Crystal record: AgHgGaF6 (P312)

AgHgGaF6 was derived from KHgGaF6 (P312) by replacing K by Ag.

How was it computed?
We optimised the atoms and lattice with plane-wave PBEsol in VASP, keeping the symmetry. We then ran the hybrid HSE06 (VASP) on the result. For comparison we relaxed it with the machine-learned potential PET-MAD-S 1.6+D3(BJ) and r2SCAN (VASP).

Computing times, on virtual CPUs of a shared AMD EPYC server
Method | k-points | One run
PBEsol (VASP) | 5×5×4 | 1.9 min on 1 CPU
r2SCAN (VASP) | 5×5×4 | 2.6 min on 2 CPUs
v2-sregTM (VASP) | 5×5×4 | 2.6 min on 1 CPU
HSE06 (VASP) | 3×3×3 | 2.2 min on 12 CPUs
DD-r2SCANH (VASP) | 3×3×3 | 2.9 min on 12 CPUs
PET-MAD-S 1.6+D3(BJ) | n/a | under 1 s on 1 CPU
One run is the wall time to compute the 9-atom cell from scratch, at fixed geometry with those k-points, plus any analysis of its bands, orbitals and charges, which differs between methods. One run of DD-r2SCANH (VASP) leaves out the run for its permittivity.

Spin-orbit coupling is left out of the properties listed below, though the crystal holds Hg.

What does the calculation predict?
Property | Method and value
Band gap (eV) | PBEsol gives 0.71, HSE06 gives 2.64, r2SCAN gives 1.09
Formation energy (eV/atom) | PBEsol gives −1.819, PET-MAD-S 1.6+D3(BJ) gives −2.073, r2SCAN gives −2.055
Volume per atom (Å³) | PBEsol gives 14.85, PET-MAD-S 1.6+D3(BJ) gives 14.63, r2SCAN gives 14.79
Bulk modulus (GPa) | PBEsol gives 49, PET-MAD-S 1.6+D3(BJ) gives 52, r2SCAN gives 51
Harmonic-mean electron mass (m_e) | PBEsol gives 0.482, r2SCAN gives 0.520
Shear modulus (GPa) | PBEsol gives 11, PET-MAD-S 1.6+D3(BJ) gives 7, r2SCAN gives 11

In PBEsol the gap is indirect; the valence edge is mainly Ag d. The hybrid DD-r2SCANH in the program VASP disagrees on the band gap, giving 4.43 eV.

What is known of its stability?
At 0 K, PBEsol finds a vibration that is very soft or unstable.

Where are the atoms?
Trigonal, P312 (No. 149), with a = 5.667 Å, c = 4.804 Å
F 6l (0.6638, 0.0516, 0.277)
Ag 1a (0, 0, 0)
Ga 1f (2/3, 1/3, 1/2)
Hg 1d (1/3, 2/3, 1/2)

Ga has 6 F at 1.92 Å; Ag has 6 F at 2.46 Å; Hg has 6 F at 2.31 Å.